Relaxed structures: Ti3Cu2Al

In Ti3Cu2Al, every Al atom was replaced by Ru or Ag. Each began in the structure of Ti3Cu2Al, and the atoms and the lattice relaxed within its symmetry.

Ti3Cu2Al (Pmmn), relaxed in PW91 (SIESTA):
{"group": "Pmmn", "origin": 2, "cell": {"a": 2.9, "b": 8.663, "c": 7.216}, "sites": [["Al", "2b", 0.25, 0.75, 0.0794], ["Cu", "4e", 0.25, 0.0698, 0.1165], ["Ti", "2b", 0.25, 0.75, 0.6469], ["Ti", "4e", 0.25, 0.089, 0.6291]]}

Ti3Cu2Ru (Pmmn), relaxed in r2SCAN (VASP):
{"group": "Pmmn", "origin": 2, "cell": {"a": 3.13, "b": 9.502, "c": 5.841}, "sites": [["Cu", "4e", 0.25, 0.0728, 0.1195], ["Ru", "2b", 0.25, 0.75, 0.1316], ["Ti", "2b", 0.25, 0.75, 0.6612], ["Ti", "4e", 0.25, 0.0911, 0.6445]]}

Ti3Cu2Ru (Pmmn), relaxed in PW91 (SIESTA):
{"group": "Pmmn", "origin": 2, "cell": {"a": 3.139, "b": 9.524, "c": 5.897}, "sites": [["Cu", "4e", 0.25, 0.0741, 0.1208], ["Ru", "2b", 0.25, 0.75, 0.1358], ["Ti", "2b", 0.25, 0.75, 0.6591], ["Ti", "4e", 0.25, 0.0904, 0.6429]]}

Ti3Cu2Ag (Pmmn), relaxed in r2SCAN (VASP):
{"group": "Pmmn", "origin": 2, "cell": {"a": 3.154, "b": 9.454, "c": 6.065}, "sites": [["Ag", "2b", 0.25, 0.75, 0.1033], ["Cu", "4e", 0.25, 0.0724, 0.1214], ["Ti", "2b", 0.25, 0.75, 0.6445], ["Ti", "4e", 0.25, 0.0811, 0.636]]}

Ti3Cu2Ag (Pmmn), relaxed in PW91 (SIESTA):
{"group": "Pmmn", "origin": 2, "cell": {"a": 3.156, "b": 9.482, "c": 6.139}, "sites": [["Ag", "2b", 0.25, 0.75, 0.1038], ["Cu", "4e", 0.25, 0.0715, 0.1242], ["Ti", "2b", 0.25, 0.75, 0.6439], ["Ti", "4e", 0.25, 0.0817, 0.6333]]}
